Crystal record: ZrRuFeAl (F-43m)

The starting structure is a calculated one from the Open Quantum Materials Database.

PBEsol: plane-wave DFT (VASP), gave the structure
r2SCAN+SOC: meta-GGA DFT (VASP), at the PBEsol geometry
MACE-MPA-0: machine-learned potential, relaxed for itself

Computing times, on virtual CPUs of a shared Intel Xeon server
Method | k-points | One run
PBEsol (VASP) | 10×10×10 | not given
r2SCAN (VASP) | 10×10×10 | not given
r2SCAN+SOC (VASP) | 10×10×10 | not given
TM (VASP) | 10×10×10 | not given
RPA@PBEsol (VASP) | n/a | not given
MACE-MPA-0 | n/a | under 1 s on 1 CPU
PBEsol+DMFT (w2dynamics) | 18×18×18 | 12 min on 8 CPUs
One run is the wall time to compute the 4-atom cell from scratch, at fixed geometry with those k-points, plus any analysis of its bands, orbitals and charges, which differs between methods. The RPA's time for a cell covers about twenty starts of its program, on the primitive cell and several k-meshes, which count as one run. DMFT's k-points and times are for primitive cells, which can have fewer atoms, and one run covers its bands and all the iterations of its loop.

The density of states is a broadened average over interpolated bands, and can be 20% or more from the value at the Fermi level itself. Bulk ZrRuFeAl was computed with parallel spins. At its relaxed geometry under PBEsol, the lower of two antiparallel starts ends within 15 meV per magnetic atom, so the true order is left open. A review of the runs doubts the density of states and spin moment per atom from LDA (FLEUR), as the run may have ended in a false, metastable or unconverged electronic or spin state.

Property | PBEsol | r2SCAN+SOC | MACE-MPA-0
Formation energy (eV/atom) | −0.492 | n/a | −0.452
Spin moment per atom (μB) | 0.16 | 0.22 | n/a
Volume per atom (Å³) | 14.32 | n/a | 15.05
Bulk modulus (GPa) | 186 | n/a | 162
Density of states at E_F (states/eV per atom) | 0.98 | 0.90 | n/a
Shear modulus (GPa) | 88 | n/a | 88

It has no band gap in PBEsol, and the states at the Fermi level are mainly Fe d and Ru d. All-electron LDA in the program FLEUR disagrees on the spin moment per atom, giving 0.00 μB. The hybrid HSE06 in the program VASP has no result, as it failed a test of convergence. Dynamical mean-field theory (PBEsol+DMFT in w2dynamics; U = 6.6 eV and J = 0.82 eV on Fe d; U = 4.7 eV and J = 0.62 eV on Ru d) describes the paramagnet at 600 K. Such results depend on U and J. The paramagnet is a Fermi liquid. It has a mass enhancement of 1.5 and no large unscreened d moment.

At 0 K, PBEsol finds no imaginary vibration at the zone centre, though r2SCAN in the program VASP finds almost no stiffness against one strain. The RPA's numerical error is about 5 meV per atom in a crystal with a clear gap and 15 in one without (40 in a magnetic metal), or at times three times that, so it doesn't resolve smaller differences. Its formation energies count from magnetic elements whose own energies can be 0.1 to 0.2 eV per atom off. In RPA@PBEsol (VASP), at the PBEsol geometry and so with some strain energy, this crystal's formation energy from the elements is −0.460 eV/atom.

The crystal is cubic (F-43m). Its primitive cell in extended XYZ format, in Å:
4
Lattice="0 3.0597 3.0597 3.0597 0 3.0597 3.0597 3.0597 0" pbc="T T T"
Al 3.06 3.06 3.06
Fe 4.59 4.59 4.59
Zr 0 0 0
Ru 1.53 1.53 1.53